Lu2ZrTaN4 (P2/m)

This crystal was modelled from Sc2ZrTaN4 (P2/m) by replacing Sc by Lu.

VASP relaxed the cell in r2SCAN, with PBE PAW potentials (N, Zr_sv, Lu, Ta_pv), a 520 eV cutoff, Gaussian smearing of 0.1 eV. A copy was also relaxed with PBEsol (VASP) and the machine-learned potential SevenNet-0.

Computing times, on virtual CPUs of a shared Intel Xeon server
Method | k-points | One run
r2SCAN (VASP) | 7×11×7 | not given
r2SCAN (GPAW) | 7×11×7 | 9.6 min on 8 CPUs
PBEsol (VASP) | 7×11×7 | not given
TASK (VASP) | 7×11×7 | not given
SevenNet-0 | n/a | under 1 s on 1 CPU
One run is the wall time to compute the 8-atom cell from scratch, at fixed geometry with those k-points, plus any analysis of its bands, orbitals and charges, which differs between methods.

The density of states is a broadened average over interpolated bands, and can be 20% or more from the value at the Fermi level itself.

The crystal is monoclinic (P2/m). Its primitive cell in POSCAR format:
Lu2ZrTaN4
1.0
-1.8522 0 -5.2937
0 3.2367 0
5.6616 0 -0.0022
N Lu Zr Ta
4 2 1 1
Direct
0.2516 0 0.7377
0.7484 0 0.2623
0.261 0.5 0.2654
0.739 0.5 0.7346
0 0 0
0.5 0.5 0
0 0.5 0.5
0.5 0 0.5

Property | r2SCAN | PBEsol | SevenNet-0
Formation energy (eV/atom) | −1.834 | −1.796 | −1.674
Volume per atom (Å³) | 12.13 | 11.86 | 12.20
Bulk modulus (GPa) | n/a | n/a | 224
Density of states at E_F (states/eV per atom) | 0.28 | 0.28 | n/a

It has no band gap in r2SCAN, and the states at the Fermi level are mainly Ta d and Zr d.

At 0 K, SevenNet-0 finds no imaginary vibration in a supercell of 16 atoms.